Relaxed structures: LaLuScAg3

In LaLuScAg3, every Ag atom was replaced by Mg, Cu, Cd or Au. Each began in the structure of LaLuScAg3, and the atoms and the lattice relaxed within its symmetry.

LaLuScAg3 (I4/mmm), relaxed in r2SCAN:
{"group": "I4/mmm", "cell": {"a": 5.005, "c": 22.02}, "sites": [["Ag", "4d", 0, 0.5, 0.25], ["Ag", "8g", 0, 0.5, 0.1009], ["La", "2a", 0, 0, 0], ["La", "2b", 0, 0, 0.5], ["Lu", "4e", 0, 0, 0.1733], ["Sc", "4e", 0, 0, 0.329]]}

LaLuScAg3 (I4/mmm), relaxed in PBEsol:
{"group": "I4/mmm", "cell": {"a": 4.942, "c": 21.803}, "sites": [["Ag", "4d", 0, 0.5, 0.25], ["Ag", "8g", 0, 0.5, 0.1002], ["La", "2a", 0, 0, 0], ["La", "2b", 0, 0, 0.5], ["Lu", "4e", 0, 0, 0.173], ["Sc", "4e", 0, 0, 0.329]]}

LaLuScAg3 (I4/mmm), relaxed in HSE06:
{"group": "I4/mmm", "cell": {"a": 5.057, "c": 22.096}, "sites": [["Ag", "4d", 0, 0.5, 0.25], ["Ag", "8g", 0, 0.5, 0.0997], ["La", "2a", 0, 0, 0], ["La", "2b", 0, 0, 0.5], ["Lu", "4e", 0, 0, 0.173], ["Sc", "4e", 0, 0, 0.3292]]}

LaLuScAg3 (I4/mmm), relaxed in HISS:
{"group": "I4/mmm", "cell": {"a": 5.068, "c": 22.108}, "sites": [["Ag", "4d", 0, 0.5, 0.25], ["Ag", "8g", 0, 0.5, 0.0999], ["La", "2a", 0, 0, 0], ["La", "2b", 0, 0, 0.5], ["Lu", "4e", 0, 0, 0.1731], ["Sc", "4e", 0, 0, 0.3291]]}

LaLuScMg3 (I4/mmm), relaxed in PBEsol:
{"group": "I4/mmm", "cell": {"a": 5.195, "c": 22.849}, "sites": [["La", "2a", 0, 0, 0], ["La", "2b", 0, 0, 0.5], ["Lu", "4e", 0, 0, 0.1732], ["Mg", "4d", 0, 0.5, 0.25], ["Mg", "8g", 0, 0.5, 0.0955], ["Sc", "4e", 0, 0, 0.3272]]}

LaLuScMg3 (I4/mmm), relaxed in HSE06:
{"group": "I4/mmm", "cell": {"a": 5.314, "c": 22.961}, "sites": [["La", "2a", 0, 0, 0], ["La", "2b", 0, 0, 0.5], ["Lu", "4e", 0, 0, 0.1724], ["Mg", "4d", 0, 0.5, 0.25], ["Mg", "8g", 0, 0.5, 0.0953], ["Sc", "4e", 0, 0, 0.3294]]}

LaLuScMg3 (I4/mmm), relaxed in HISS:
{"group": "I4/mmm", "cell": {"a": 5.342, "c": 22.901}, "sites": [["La", "2a", 0, 0, 0], ["La", "2b", 0, 0, 0.5], ["Lu", "4e", 0, 0, 0.1724], ["Mg", "4d", 0, 0.5, 0.25], ["Mg", "8g", 0, 0.5, 0.0953], ["Sc", "4e", 0, 0, 0.33]]}

LaLuScCu3 (I4/mmm), relaxed in PBEsol:
{"group": "I4/mmm", "cell": {"a": 4.725, "c": 20.603}, "sites": [["Cu", "4d", 0, 0.5, 0.25], ["Cu", "8g", 0, 0.5, 0.1015], ["La", "2a", 0, 0, 0], ["La", "2b", 0, 0, 0.5], ["Lu", "4e", 0, 0, 0.1731], ["Sc", "4e", 0, 0, 0.3293]]}

LaLuScCu3 (I4/mmm), relaxed in HSE06:
{"group": "I4/mmm", "cell": {"a": 4.836, "c": 21.047}, "sites": [["Cu", "4d", 0, 0.5, 0.25], ["Cu", "8g", 0, 0.5, 0.1007], ["La", "2a", 0, 0, 0], ["La", "2b", 0, 0, 0.5], ["Lu", "4e", 0, 0, 0.1731], ["Sc", "4e", 0, 0, 0.3295]]}

LaLuScCu3 (I4/mmm), relaxed in HISS:
{"group": "I4/mmm", "cell": {"a": 4.848, "c": 21.041}, "sites": [["Cu", "4d", 0, 0.5, 0.25], ["Cu", "8g", 0, 0.5, 0.1008], ["La", "2a", 0, 0, 0], ["La", "2b", 0, 0, 0.5], ["Lu", "4e", 0, 0, 0.1731], ["Sc", "4e", 0, 0, 0.3294]]}

LaLuScCd3 (I4/mmm), relaxed in PBEsol:
{"group": "I4/mmm", "cell": {"a": 5.008, "c": 23.18}, "sites": [["Cd", "4d", 0, 0.5, 0.25], ["Cd", "8g", 0, 0.5, 0.0977], ["La", "2a", 0, 0, 0], ["La", "2b", 0, 0, 0.5], ["Lu", "4e", 0, 0, 0.1736], ["Sc", "4e", 0, 0, 0.3273]]}

LaLuScCd3 (I4/mmm), relaxed in HSE06:
{"group": "I4/mmm", "cell": {"a": 5.215, "c": 22.72}, "sites": [["Cd", "4d", 0, 0.5, 0.25], ["Cd", "8g", 0, 0.5, 0.0972], ["La", "2a", 0, 0, 0], ["La", "2b", 0, 0, 0.5], ["Lu", "4e", 0, 0, 0.1729], ["Sc", "4e", 0, 0, 0.3291]]}

LaLuScCd3 (I4/mmm), relaxed in HISS:
{"group": "I4/mmm", "cell": {"a": 5.212, "c": 22.734}, "sites": [["Cd", "4d", 0, 0.5, 0.25], ["Cd", "8g", 0, 0.5, 0.0973], ["La", "2a", 0, 0, 0], ["La", "2b", 0, 0, 0.5], ["Lu", "4e", 0, 0, 0.1731], ["Sc", "4e", 0, 0, 0.3289]]}

LaLuScAu3 (I4/mmm), relaxed in PBEsol:
{"group": "I4/mmm", "cell": {"a": 4.926, "c": 21.4}, "sites": [["Au", "4d", 0, 0.5, 0.25], ["Au", "8g", 0, 0.5, 0.1011], ["La", "2a", 0, 0, 0], ["La", "2b", 0, 0, 0.5], ["Lu", "4e", 0, 0, 0.1728], ["Sc", "4e", 0, 0, 0.33]]}

LaLuScAu3 (I4/mmm), relaxed in HSE06:
{"group": "I4/mmm", "cell": {"a": 5.011, "c": 21.592}, "sites": [["Au", "4d", 0, 0.5, 0.25], ["Au", "8g", 0, 0.5, 0.1012], ["La", "2a", 0, 0, 0], ["La", "2b", 0, 0, 0.5], ["Lu", "4e", 0, 0, 0.1729], ["Sc", "4e", 0, 0, 0.3301]]}

LaLuScAu3 (I4/mmm), relaxed in HISS:
{"group": "I4/mmm", "cell": {"a": 5.025, "c": 21.501}, "sites": [["Au", "4d", 0, 0.5, 0.25], ["Au", "8g", 0, 0.5, 0.1016], ["La", "2a", 0, 0, 0], ["La", "2b", 0, 0, 0.5], ["Lu", "4e", 0, 0, 0.1728], ["Sc", "4e", 0, 0, 0.33]]}

LaLuScCd3 (I4/mmm), held on the lattice of LaLuScAg3, relaxed in r2SCAN:
{"group": "I4/mmm", "cell": {"a": 5.005, "c": 22.019}, "sites": [["Cd", "4d", 0, 0.5, 0.25], ["Cd", "8g", 0, 0.5, 0.0982], ["La", "2a", 0, 0, 0], ["La", "2b", 0, 0, 0.5], ["Lu", "4e", 0, 0, 0.1731], ["Sc", "4e", 0, 0, 0.3286]]}

LaLuScCd3 (I4/mmm), held on the lattice of LaLuScAg3, relaxed in PBEsol:
{"group": "I4/mmm", "cell": {"a": 4.942, "c": 21.803}, "sites": [["Cd", "4d", 0, 0.5, 0.25], ["Cd", "8g", 0, 0.5, 0.0977], ["La", "2a", 0, 0, 0], ["La", "2b", 0, 0, 0.5], ["Lu", "4e", 0, 0, 0.1729], ["Sc", "4e", 0, 0, 0.3285]]}

LaLuScCd3 (I4/mmm), held on the lattice of LaLuScAg3, relaxed in HSE06:
{"group": "I4/mmm", "cell": {"a": 5.057, "c": 22.088}, "sites": [["Cd", "4d", 0, 0.5, 0.25], ["Cd", "8g", 0, 0.5, 0.097], ["La", "2a", 0, 0, 0], ["La", "2b", 0, 0, 0.5], ["Lu", "4e", 0, 0, 0.1728], ["Sc", "4e", 0, 0, 0.3292]]}

LaLuScCd3 (I4/mmm), held on the lattice of LaLuScAg3, relaxed in HISS:
{"group": "I4/mmm", "cell": {"a": 5.069, "c": 22.104}, "sites": [["Cd", "4d", 0, 0.5, 0.25], ["Cd", "8g", 0, 0.5, 0.0972], ["La", "2a", 0, 0, 0], ["La", "2b", 0, 0, 0.5], ["Lu", "4e", 0, 0, 0.173], ["Sc", "4e", 0, 0, 0.3292]]}
